Relaxed structures: Pd2Cu2InSnBi2

Shear strain was applied to Pd2Cu2InSnBi2 between [1-100] and [0001]. The strain is the decrease of the right angle between them, in hundredths of a radian. Only the atoms relaxed in the strained cells.

Pd2Cu2InSnBi2 (P3m1), relaxed in r2SCAN (VASP):
{"group": "P3m1", "cell": {"a": 4.216, "c": 10.745}, "sites": [["Bi", "1c", "2/3", "1/3", 0.1236], ["Bi", "1c", "2/3", "1/3", 0.62], ["Cu", "1a", 0, 0, 0.4985], ["Cu", "1a", 0, 0, 0.9981], ["In", "1b", "1/3", "2/3", 0.3754], ["Pd", "1a", 0, 0, 0.255], ["Pd", "1a", 0, 0, 0.755], ["Sn", "1b", "1/3", "2/3", 0.8745]]}

Pd2Cu2InSnBi2 (P3m1), relaxed in PBEsol (VASP):
{"group": "P3m1", "cell": {"a": 4.193, "c": 10.622}, "sites": [["Bi", "1c", "2/3", "1/3", 0.1239], ["Bi", "1c", "2/3", "1/3", 0.6206], ["Cu", "1a", 0, 0, 0.4985], ["Cu", "1a", 0, 0, 0.9983], ["In", "1b", "1/3", "2/3", 0.3754], ["Pd", "1a", 0, 0, 0.2543], ["Pd", "1a", 0, 0, 0.7544], ["Sn", "1b", "1/3", "2/3", 0.8745]]}

Pd2Cu2InSnBi2 (P3m1), relaxed in LDA (SIESTA):
{"group": "P3m1", "cell": {"a": 4.185, "c": 10.493}, "sites": [["Bi", "1c", "2/3", "1/3", 0.1242], ["Bi", "1c", "2/3", "1/3", 0.6203], ["Cu", "1a", 0, 0, 0.4979], ["Cu", "1a", 0, 0, 0.9982], ["In", "1b", "1/3", "2/3", 0.3751], ["Pd", "1a", 0, 0, 0.2552], ["Pd", "1a", 0, 0, 0.7547], ["Sn", "1b", "1/3", "2/3", 0.8744]]}

Pd2Cu2InSnBi2 (P3m1), +1.12% shear strain between [1-100] and [0001], relaxed in r2SCAN (VASP):
{"group": "Cm", "cell": {"a": 7.303, "b": 4.216, "c": 10.745, "beta": 90.64}, "sites": [["Bi", "2a", 0.3326, 0, 0.1236], ["Bi", "2a", 0.3333, 0, 0.6201], ["Cu", "2a", 0.4991, 0.5, 0.9981], ["Cu", "2a", 0.4999, 0.5, 0.4985], ["In", "2a", 0.1672, 0.5, 0.3754], ["Pd", "2a", 0.0006, 0, 0.7549], ["Pd", "2a", 0.5, 0.5, 0.255], ["Sn", "2a", 0.1674, 0.5, 0.8744]]}

Pd2Cu2InSnBi2 (P3m1), +1.12% shear strain between [1-100] and [0001], relaxed in PBEsol (VASP):
{"group": "Cm", "cell": {"a": 7.262, "b": 4.192, "c": 10.622, "beta": 90.64}, "sites": [["Bi", "2a", 0.3327, 0, 0.124], ["Bi", "2a", 0.3332, 0, 0.6206], ["Cu", "2a", 0.4994, 0.5, 0.9983], ["Cu", "2a", 0.4998, 0.5, 0.4985], ["In", "2a", 0.1671, 0.5, 0.3754], ["Pd", "2a", 0.0006, 0, 0.7544], ["Pd", "2a", 0.4999, 0.5, 0.2543], ["Sn", "2a", 0.1674, 0.5, 0.8745]]}

Pd2Cu2InSnBi2 (P3m1), +1.12% shear strain between [1-100] and [0001], relaxed in LDA (SIESTA):
{"group": "Cm", "cell": {"a": 7.249, "b": 4.185, "c": 10.492, "beta": 90.64}, "sites": [["Bi", "2a", 0.3327, 0, 0.1241], ["Bi", "2a", 0.3331, 0, 0.6203], ["Cu", "2a", 0.4994, 0.5, 0.9982], ["Cu", "2a", 0.4997, 0.5, 0.4979], ["In", "2a", 0.1671, 0.5, 0.3751], ["Pd", "2a", 0, 0, 0.2553], ["Pd", "2a", 0.0005, 0, 0.7547], ["Sn", "2a", 0.1673, 0.5, 0.8744]]}

Pd2Cu2InSnBi2 (P3m1), +2.25% shear strain between [1-100] and [0001], relaxed in r2SCAN (VASP):
{"group": "Cm", "cell": {"a": 7.303, "b": 4.216, "c": 10.745, "beta": 91.29}, "sites": [["Bi", "2a", 0.332, 0, 0.1236], ["Bi", "2a", 0.3331, 0, 0.6201], ["Cu", "2a", 0.4985, 0.5, 0.9981], ["Cu", "2a", 0.4996, 0.5, 0.4985], ["In", "2a", 0.1677, 0.5, 0.3753], ["Pd", "2a", 0, 0, 0.255], ["Pd", "2a", 0.0011, 0, 0.755], ["Sn", "2a", 0.168, 0.5, 0.8744]]}

Pd2Cu2InSnBi2 (P3m1), +2.25% shear strain between [1-100] and [0001], relaxed in PBEsol (VASP):
{"group": "Cm", "cell": {"a": 7.262, "b": 4.192, "c": 10.623, "beta": 91.29}, "sites": [["Bi", "2a", 0.3322, 0, 0.124], ["Bi", "2a", 0.333, 0, 0.6206], ["Cu", "2a", 0.4988, 0.5, 0.9984], ["Cu", "2a", 0.4996, 0.5, 0.4985], ["In", "2a", 0.1675, 0.5, 0.3754], ["Pd", "2a", 0.001, 0, 0.7544], ["Pd", "2a", 0.5, 0.5, 0.2543], ["Sn", "2a", 0.1679, 0.5, 0.8744]]}

Pd2Cu2InSnBi2 (P3m1), +2.25% shear strain between [1-100] and [0001], relaxed in LDA (SIESTA):
{"group": "Cm", "cell": {"a": 7.249, "b": 4.185, "c": 10.493, "beta": 91.29}, "sites": [["Bi", "2a", 0.3322, 0, 0.1242], ["Bi", "2a", 0.3329, 0, 0.6203], ["Cu", "2a", 0.4988, 0.5, 0.9982], ["Cu", "2a", 0.4994, 0.5, 0.4979], ["In", "2a", 0.1676, 0.5, 0.3751], ["Pd", "2a", 0.0002, 0, 0.2553], ["Pd", "2a", 0.001, 0, 0.7547], ["Sn", "2a", 0.1679, 0.5, 0.8743]]}

Pd2Cu2InSnBi2 (P3m1), +3.38% shear strain between [1-100] and [0001], relaxed in r2SCAN (VASP):
{"group": "Cm", "cell": {"a": 7.304, "b": 4.216, "c": 10.746, "beta": 91.94}, "sites": [["Bi", "2a", 0.3314, 0, 0.1236], ["Bi", "2a", 0.333, 0, 0.6201], ["Cu", "2a", 0.4979, 0.5, 0.9982], ["Cu", "2a", 0.4995, 0.5, 0.4985], ["In", "2a", 0.1681, 0.5, 0.3753], ["Pd", "2a", 0.0015, 0, 0.755], ["Pd", "2a", 0.5, 0.5, 0.255], ["Sn", "2a", 0.1686, 0.5, 0.8744]]}

Pd2Cu2InSnBi2 (P3m1), +3.38% shear strain between [1-100] and [0001], relaxed in PBEsol (VASP):
{"group": "Cm", "cell": {"a": 7.263, "b": 4.192, "c": 10.624, "beta": 91.94}, "sites": [["Bi", "2a", 0.3317, 0, 0.124], ["Bi", "2a", 0.3329, 0, 0.6205], ["Cu", "2a", 0.4983, 0.5, 0.9984], ["Cu", "2a", 0.4994, 0.5, 0.4985], ["In", "2a", 0.1679, 0.5, 0.3754], ["Pd", "2a", 0.0014, 0, 0.7544], ["Pd", "2a", 0.5, 0.5, 0.2543], ["Sn", "2a", 0.1684, 0.5, 0.8744]]}

Pd2Cu2InSnBi2 (P3m1), +3.38% shear strain between [1-100] and [0001], relaxed in LDA (SIESTA):
{"group": "Cm", "cell": {"a": 7.25, "b": 4.185, "c": 10.494, "beta": 91.94}, "sites": [["Bi", "2a", 0.3317, 0, 0.1242], ["Bi", "2a", 0.3327, 0, 0.6202], ["Cu", "2a", 0.4982, 0.5, 0.9983], ["Cu", "2a", 0.4991, 0.5, 0.4979], ["In", "2a", 0.168, 0.5, 0.375], ["Pd", "2a", 0.0003, 0, 0.2553], ["Pd", "2a", 0.0015, 0, 0.7548], ["Sn", "2a", 0.1685, 0.5, 0.8743]]}
